Relaxed structures: WMo3Se8

One point defect at a time was put into WMo3Se8: W-on-Mo antisite (site 1 of 2); Mo interstitial. The perfect cell has 24 atoms. Its lattice was held, and the atoms relaxed.

A neutral W-on-Mo antisite (site 1 of 2) in WMo3Se8 (Imm2), 24-atom cell, relaxed in r2SCAN+rVV10:
{"group": "Fmm2", "cell": {"a": 6.609, "b": 26.209, "c": 11.447}, "sites": [["Mo", "4a", 0, 0, 0.3333], ["Mo", "8b", 0.25, 0.25, 0.4167], ["Mo", "8c", 0, 0.25, 0.6667], ["Se", "8c", 0, 0.0633, 0.6666], ["Se", "8c", 0, 0.0635, 0.1666], ["Se", "8c", 0, 0.1867, 0.8334], ["Se", "8c", 0, 0.1868, 0.3334], ["Se", "16e", 0.2499, 0.0635, 0.9167], ["Se", "16e", 0.25, 0.1868, 0.0834], ["W", "4a", 0, 0, 0.834], ["W", "8d", 0.249, 0, 0.083]]}

A neutral W-on-Mo antisite (site 1 of 2) in WMo3Se8 (Imm2), 24-atom cell, relaxed in rVV10:
{"group": "Fmm2", "cell": {"a": 6.711, "b": 26.274, "c": 11.624}, "sites": [["Mo", "4a", 0, 0, 0.6667], ["Mo", "8b", 0.25, 0.25, 0.0833], ["Mo", "8c", 0, 0.25, 0.3333], ["Se", "8c", 0, 0.0643, 0.3333], ["Se", "8c", 0, 0.0645, 0.8333], ["Se", "8c", 0, 0.1858, 0.1666], ["Se", "8c", 0, 0.1858, 0.6667], ["Se", "16e", 0.25, 0.1858, 0.9167], ["Se", "16e", 0.25, 0.0645, "1/12"], ["W", "4a", 0, 0, 0.166], ["W", "8d", 0.249, 0, 0.917]]}

A neutral Mo interstitial in WMo3Se8 (Imm2), 24-atom cell, relaxed in r2SCAN+rVV10 (doubtful: the cells may differ in a second way, such as a distortion that only some of them made, so their differences needn't come from the stated change):
25
Lattice="6.6091 0 0 -3.3046 0 -5.7239 1.6523 13.1046 -2.862" pbc="T T T"
Se 1.603 11.466 -7.645
Se 5.004 11.467 -7.647
Se 0 4.928 -6.714
Se 3.304 5.025 -6.728
Se -0.002 8.363 -6.715
Se 3.305 8.331 -6.649
Mo -1.582 6.647 -5.801
Mo 1.58 6.649 -5.803
Se 6.609 11.444 -4.869
Se 0.009 1.653 -4.816
Se 3.294 1.656 -4.818
Se 3.306 11.408 -4.808
Se 1.702 8.325 -3.882
Se 4.908 8.324 -3.881
Se 1.64 5.027 -3.845
Se 4.971 5.024 -3.843
Mo 0.073 0.027 -2.851
Mo 3.233 0.028 -2.853
Mo 6.61 6.7 -2.895
Mo 6.609 9.882 -2.898
W 6.608 13.093 -2.913
Mo 3.306 6.647 -2.815
Se 4.957 1.661 -1.937
Se 1.653 1.758 -1.949
W 1.651 0.032 -0.132

A neutral Mo interstitial in WMo3Se8 (Imm2), 24-atom cell, relaxed in rVV10 (doubtful: the cells may differ in a second way, such as a distortion that only some of them made, so their differences needn't come from the stated change):
25
Lattice="6.711 0 0 -3.3555 0 -5.8124 1.6777 13.1372 -2.9062" pbc="T T T"
Se 1.622 11.505 -7.76
Se 5.087 11.506 -7.761
Se 0.002 4.87 -6.816
Se 3.355 4.977 -6.831
Se -0.001 8.379 -6.819
Se 3.356 8.341 -6.747
Mo -1.598 6.622 -5.894
Mo 1.599 6.626 -5.896
Se 6.71 11.481 -4.951
Se 0.008 1.718 -4.889
Se 3.344 1.722 -4.891
Se 3.356 11.439 -4.883
Se 1.666 4.98 -3.905
Se 5.048 4.976 -3.903
Se 1.734 8.336 -3.944
Se 4.979 8.335 -3.944
Mo 0.08 0.066 -2.89
Mo 3.275 0.069 -2.891
Mo 6.712 6.681 -2.94
Mo 6.711 9.906 -2.943
Mo 3.357 6.622 -2.85
Se 5.033 1.726 -1.968
Se 1.676 1.835 -1.982
W 5.032 0.024 -0.053
W 1.676 0.073 -0.145
